Relaxed structures: Sc4BiAsSe2

One point defect at a time was put into Sc4BiAsSe2: Sc vacancy (next to 1 As, 2 Bi and 3 Se); As vacancy; Se vacancy (site 2 of 2). The perfect cell has 32 atoms. Its lattice was held, and the atoms relaxed.

A neutral Sc vacancy (next to 1 As, 2 Bi and 3 Se) in Sc4BiAsSe2 (P2/m), 32-atom cell, relaxed in r2SCAN:
31
Lattice="-4.5564 0 -6.5356 6.8483 7.9006 0.0031 6.8483 -7.9006 0.0031" pbc="T T T"
Bi 2.298 -0.021 -6.532
Bi 2.298 3.971 -6.532
Bi 2.364 -7.748 -6.435
Bi 2.364 -4.103 -6.435
Sc 6.818 -3.97 -4.811
Sc 3.43 -2.023 -4.786
Sc -0.03 0.02 -4.815
Sc 6.86 0.005 -4.803
Sc 3.428 1.975 -4.772
Sc 6.86 3.945 -4.803
Sc 3.43 5.973 -4.786
Se 4.567 -7.891 -3.27
Se 4.567 -3.96 -3.27
As 1.136 -1.964 -3.274
As 7.984 -1.986 -3.271
Se 4.57 -0.031 -3.26
As 1.141 1.975 -3.286
As 7.935 1.975 -3.268
Se 4.57 3.982 -3.26
Sc 5.706 -5.925 -1.768
Sc 2.271 -3.996 -1.796
Sc 9.12 0.046 -1.792
Sc 5.722 -2.056 -1.711
Sc 2.276 0.005 -1.721
Sc 5.67 1.975 -1.736
Sc 2.276 3.946 -1.721
Sc 5.722 6.007 -1.711
Se 3.486 1.975 -0.081
Se 3.422 -1.992 -0.009
Se 10.271 -1.958 -0.006
Se 10.247 1.975 -0.01

A neutral Sc vacancy (next to 1 As, 2 Bi and 3 Se) in Sc4BiAsSe2 (P2/m), 32-atom cell, relaxed in PBEsol:
31
Lattice="-4.5024 0 -6.4676 6.7635 7.7973 0.0057 6.7635 -7.7973 0.0057" pbc="T T T"
Bi 2.348 -7.615 -6.339
Bi 2.348 -4.081 -6.339
Sc 6.72 -3.917 -4.758
Sc -0.043 0.018 -4.764
Sc 3.407 -1.984 -4.721
Sc 6.747 -0.005 -4.75
Sc 3.409 1.949 -4.712
Sc 6.747 3.903 -4.75
Sc 3.407 5.883 -4.721
Se 4.491 -7.755 -3.258
Se 4.491 -3.941 -3.258
As 7.863 1.949 -3.255
As 7.881 -1.963 -3.23
As 1.118 -1.936 -3.236
Se 4.517 -0.038 -3.214
As 1.13 1.949 -3.249
Se 4.517 3.937 -3.214
Sc 5.617 -5.848 -1.753
Sc 2.256 -3.938 -1.766
Sc 9.02 0.039 -1.761
Sc 5.629 -2.05 -1.701
Sc 2.267 -0.001 -1.704
Sc 5.591 1.949 -1.738
Sc 2.267 3.899 -1.704
Sc 5.629 5.948 -1.701
Se 3.43 1.949 -0.07
Se 3.38 -1.968 -0.01
Se 10.143 -1.93 -0.005
Bi 6.764 -0.024 0.002
Se 10.121 1.949 -0.004
Bi 6.764 3.923 0.002

A neutral As vacancy in Sc4BiAsSe2 (P2/m), 32-atom cell, relaxed in r2SCAN:
{"group": "C2/m", "cell": {"a": 13.697, "b": 15.801, "c": 7.967, "beta": 124.91}, "sites": [["As", "2d", 0, 0.5, 0.5], ["As", "4h", 0, 0.2478, 0.5], ["Bi", "8j", 0.2463, 0.123, 0.9933], ["Sc", "4i", 0.238, 0.5, 0.2586], ["Sc", "4i", 0.2429, 0.5, 0.7249], ["Sc", "8j", 0.0053, 0.3743, 0.27], ["Sc", "8j", 0.0096, 0.1317, 0.2563], ["Sc", "8j", 0.2406, 0.2513, 0.7254], ["Se", "2a", 0, 0, 0], ["Se", "2b", 0, 0.5, 0], ["Se", "4g", 0, 0.2517, 0], ["Se", "8j", 0.2493, 0.3748, 0.4987]]}

A neutral As vacancy in Sc4BiAsSe2 (P2/m), 32-atom cell, relaxed in PBEsol:
{"group": "C2/m", "cell": {"a": 13.527, "b": 15.595, "c": 7.88, "beta": 124.89}, "sites": [["As", "2d", 0, 0.5, 0.5], ["As", "4h", 0, 0.2479, 0.5], ["Bi", "8j", 0.2464, 0.123, 0.994], ["Sc", "4i", 0.2374, 0.5, 0.2594], ["Sc", "4i", 0.2444, 0.5, 0.7232], ["Sc", "8j", 0.0063, 0.3744, 0.2692], ["Sc", "8j", 0.0104, 0.132, 0.2549], ["Sc", "8j", 0.2418, 0.251, 0.7244], ["Se", "2a", 0, 0, 0], ["Se", "2b", 0, 0.5, 0], ["Se", "4g", 0, 0.2524, 0], ["Se", "8j", 0.2493, 0.3748, 0.4984]]}

A neutral Se vacancy (site 2 of 2) in Sc4BiAsSe2 (P2/m), 32-atom cell, relaxed in r2SCAN:
{"group": "C2/m", "cell": {"a": 13.697, "b": 15.801, "c": 7.967, "beta": 124.91}, "sites": [["As", "8j", 0.2491, 0.1244, 0.5004], ["Bi", "2a", 0, 0, 0], ["Bi", "2b", 0, 0.5, 0], ["Bi", "4g", 0, 0.2472, 0], ["Sc", "4i", 0.2417, 0, 0.7336], ["Sc", "4i", 0.2445, 0.5, 0.7309], ["Sc", "8j", 0.0048, 0.1247, 0.2743], ["Sc", "8j", 0.0064, 0.3738, 0.2709], ["Sc", "8j", 0.2419, 0.2498, 0.7301], ["Se", "2d", 0, 0.5, 0.5], ["Se", "4h", 0, 0.25, 0.5], ["Se", "8j", 0.2497, 0.3755, 0.9993]]}

A neutral Se vacancy (site 2 of 2) in Sc4BiAsSe2 (P2/m), 32-atom cell, relaxed in PBEsol:
{"group": "C2/m", "cell": {"a": 13.527, "b": 15.595, "c": 7.88, "beta": 124.89}, "sites": [["As", "8j", 0.2492, 0.1244, 0.5004], ["Bi", "2a", 0, 0, 0], ["Bi", "2b", 0, 0.5, 0], ["Bi", "4g", 0, 0.2471, 0], ["Sc", "4i", 0.2412, 0, 0.7341], ["Sc", "4i", 0.243, 0.5, 0.7316], ["Sc", "8j", 0.0042, 0.1244, 0.2752], ["Sc", "8j", 0.0051, 0.3738, 0.2724], ["Sc", "8j", 0.2407, 0.2497, 0.7309], ["Se", "2d", 0, 0.5, 0.5], ["Se", "4h", 0, 0.2496, 0.5], ["Se", "8j", 0.2499, 0.3754, 0.9996]]}
